Relaxed structures: Mo4S4Se3Te

One point defect at a time was put into Mo4S4Se3Te: Se-on-S antisite (site 4 of 4); Se vacancy (site 1 of 3); Mo vacancy (site 3 of 4). The perfect cell has 36 atoms. Its lattice was held, and the atoms relaxed.

A neutral Se-on-S antisite (site 4 of 4) in Mo4S4Se3Te (P3m1), 36-atom cell, relaxed in PBE+D3(BJ) (VASP):
{"group": "P31m", "cell": {"a": 5.609, "c": 25.033}, "sites": [["Mo", "1a", 0, 0, 0.1291], ["Mo", "1a", 0, 0, 0.6131], ["Mo", "2b", "1/3", "2/3", 0.1292], ["Mo", "2b", "1/3", "2/3", 0.6132], ["Mo", "3c", 0, 0.3333, 0.8832], ["Mo", "3c", 0, 0.3377, 0.375], ["S", "1a", 0, 0, 0.944], ["S", "2b", "1/3", "2/3", 0.4358], ["S", "2b", "1/3", "2/3", 0.944], ["S", "3c", 0, 0.3332, 0.1899], ["S", "3c", 0, 0.3339, 0.5531], ["Se", "1a", 0, 0, 0.3082], ["Se", "1a", 0, 0, 0.442], ["Se", "1a", 0, 0, 0.8152], ["Se", "2b", "1/3", "2/3", 0.3066], ["Se", "2b", "1/3", "2/3", 0.8152], ["Se", "3c", 0, 0.3334, 0.0612], ["Te", "3c", 0, 0.3332, 0.691]]}

A neutral Se vacancy (site 1 of 3) in Mo4S4Se3Te (P3m1), 36-atom cell, spin-polarized, relaxed in PBE+D3(BJ) (VASP):
{"group": "P31m", "cell": {"a": 5.609, "c": 25.033}, "sites": [["Mo", "1a", 0, 0, 0.13], ["Mo", "1a", 0, 0, 0.6117], ["Mo", "2b", "1/3", "2/3", 0.1299], ["Mo", "2b", "1/3", "2/3", 0.6121], ["Mo", "3c", 0, 0.3302, 0.8825], ["Mo", "3c", 0, 0.3333, 0.377], ["S", "1a", 0, 0, 0.4376], ["S", "1a", 0, 0, 0.9421], ["S", "2b", "1/3", "2/3", 0.4376], ["S", "2b", "1/3", "2/3", 0.9432], ["S", "3c", 0, 0.3334, 0.1907], ["S", "3c", 0, 0.3339, 0.5521], ["Se", "1a", 0, 0, 0.309], ["Se", "2b", "1/3", "2/3", 0.309], ["Se", "2b", "1/3", "2/3", 0.8144], ["Se", "3c", 0, 0.3331, 0.0619], ["Te", "3c", 0, 0.332, 0.69]]}

A neutral Mo vacancy (site 3 of 4) in Mo4S4Se3Te (P3m1), 36-atom cell, spin-polarized, relaxed in PBE+D3(BJ) (VASP):
{"group": "P31m", "cell": {"a": 5.609, "c": 25.033}, "sites": [["Mo", "1a", 0, 0, 0.6104], ["Mo", "2b", "1/3", "2/3", 0.1371], ["Mo", "2b", "1/3", "2/3", 0.6104], ["Mo", "3c", 0, 0.3335, 0.8823], ["Mo", "3c", 0, 0.3337, 0.3752], ["S", "1a", 0, 0, 0.4358], ["S", "1a", 0, 0, 0.9434], ["S", "2b", "1/3", "2/3", 0.4359], ["S", "2b", "1/3", "2/3", 0.9432], ["S", "3c", 0, 0.3333, 0.5505], ["S", "3c", 0, 0.3385, 0.1928], ["Se", "1a", 0, 0, 0.3073], ["Se", "1a", 0, 0, 0.8144], ["Se", "2b", "1/3", "2/3", 0.3071], ["Se", "2b", "1/3", "2/3", 0.8143], ["Se", "3c", 0, 0.3432, 0.0652], ["Te", "3c", 0, 0.3333, 0.6884]]}
